Relaxed structures: CoPd2Ni

In CoPd2Ni, every Co atom was replaced by Mn, Rh or Pt. Each began in the structure of CoPd2Ni, and the atoms and the lattice relaxed within its symmetry.

RhPd2Ni (Pmm2), held on the lattice of CoPd2Ni, spin-polarized, relaxed in PBEsol (VASP):
{"group": "Pmm2", "cell": {"a": 2.636, "b": 3.607, "c": 5.326}, "sites": [["Ni", "1a", 0, 0, 0.4929], ["Pd", "1a", 0, 0, 0.0052], ["Pd", "1d", 0.5, 0.5, 0.7399], ["Rh", "1d", 0.5, 0.5, 0.262]]}
